Relaxed structures: Bi13O20

One point defect at a time was put into Bi13O20: O vacancy (3-fold site); Bi vacancy (4-fold site). The perfect cell has 33 atoms. Its lattice was held, and the atoms relaxed.

Bi13O20 (I23), relaxed in r2SCAN (VASP):
{"group": "I23", "cell": {"a": 10.321}, "sites": [["Bi", "2a", 0, 0, 0], ["Bi", "24f", 0.0152, 0.3213, 0.1768], ["O", "8c", 0.119, 0.119, 0.881], ["O", "8c", 0.1859, 0.1859, 0.1859], ["O", "24f", 0.0088, 0.2579, 0.6333]]}

A neutral O vacancy (3-fold site) in Bi13O20 (I23), 33-atom cell, relaxed in r2SCAN (VASP):
{"group": "R3", "cell": {"a": 14.596, "c": 8.938}, "sites": [["Bi", "3a", 0, 0, 0.9721], ["Bi", "9b", 0.0087, 0.1721, 0.6591], ["Bi", "9b", 0.0361, 0.2573, 0.1033], ["Bi", "9b", 0.1084, 0.7182, 0.5762], ["Bi", "9b", 0.1696, 0.155, 0.3223], ["O", "3a", 0, 0, 0.2142], ["O", "9b", 0.0419, 0.3337, 0.5999], ["O", "9b", 0.0437, 0.7045, 0.0646], ["O", "9b", 0.0547, 0.8375, 0.596], ["O", "9b", 0.0811, 0.1782, 0.9298], ["O", "9b", 0.1775, 0.467, 0.0884], ["O", "9b", 0.2094, 0.7823, 0.7893]]}

A neutral O vacancy (3-fold site) in Bi13O20 (I23), 33-atom cell, relaxed in PBE (VASP):
{"group": "R3", "cell": {"a": 14.803, "c": 9.065}, "sites": [["Bi", "3a", 0, 0, 0.98], ["Bi", "9b", 0.0091, 0.1732, 0.6581], ["Bi", "9b", 0.0354, 0.2567, 0.1006], ["Bi", "9b", 0.1077, 0.7176, 0.5779], ["Bi", "9b", 0.1695, 0.1541, 0.3237], ["O", "3a", 0, 0, 0.2235], ["O", "9b", 0.0403, 0.3334, 0.5989], ["O", "9b", 0.042, 0.7013, 0.0644], ["O", "9b", 0.0554, 0.8391, 0.5921], ["O", "9b", 0.0808, 0.1768, 0.9288], ["O", "9b", 0.1769, 0.4643, 0.0904], ["O", "9b", 0.2105, 0.7814, 0.7884]]}

A neutral Bi vacancy (4-fold site) in Bi13O20 (I23), 33-atom cell, relaxed in r2SCAN (VASP):
{"group": "Im-3", "cell": {"a": 10.321}, "sites": [["Bi", "24g", 0, 0.3135, 0.1737], ["O", "16f", 0.1638, 0.1638, 0.1638], ["O", "24g", 0, 0.2801, 0.3712]]}

A neutral Bi vacancy (4-fold site) in Bi13O20 (I23), 33-atom cell, relaxed in PBE (VASP):
{"group": "Im-3", "cell": {"a": 10.468}, "sites": [["Bi", "24g", 0, 0.3125, 0.1758], ["O", "16f", 0.1637, 0.1637, 0.1637], ["O", "24g", 0, 0.2834, 0.3727]]}
